Relaxed structures: NbSnS4

In NbSnS4, every S atom was replaced by Se or Te. Each began in the structure of NbSnS4, and the atoms and the lattice relaxed within its symmetry.

NbSnTe4 (P2/m), relaxed in PBE+D3(BJ):
{"group": "P2/m", "cell": {"a": 6.24, "b": 3.752, "c": 7.424, "beta": 93.69}, "sites": [["Nb", "1a", 0, 0, 0], ["Sn", "1f", 0, 0.5, 0.5], ["Te", "2m", 0.28, 0, 0.3059], ["Te", "2n", 0.2719, 0.5, 0.8512]]}

NbSnSe4 (P2/m), held on the lattice of NbSnS4, relaxed in PBE+D3(BJ):
{"group": "P2/m", "cell": {"a": 5.6, "b": 3.509, "c": 6.448, "beta": 90.67}, "sites": [["Nb", "1a", 0, 0, 0], ["Se", "2m", 0.286, 0, 0.3117], ["Se", "2n", 0.2836, 0.5, 0.8442], ["Sn", "1f", 0, 0.5, 0.5]]}
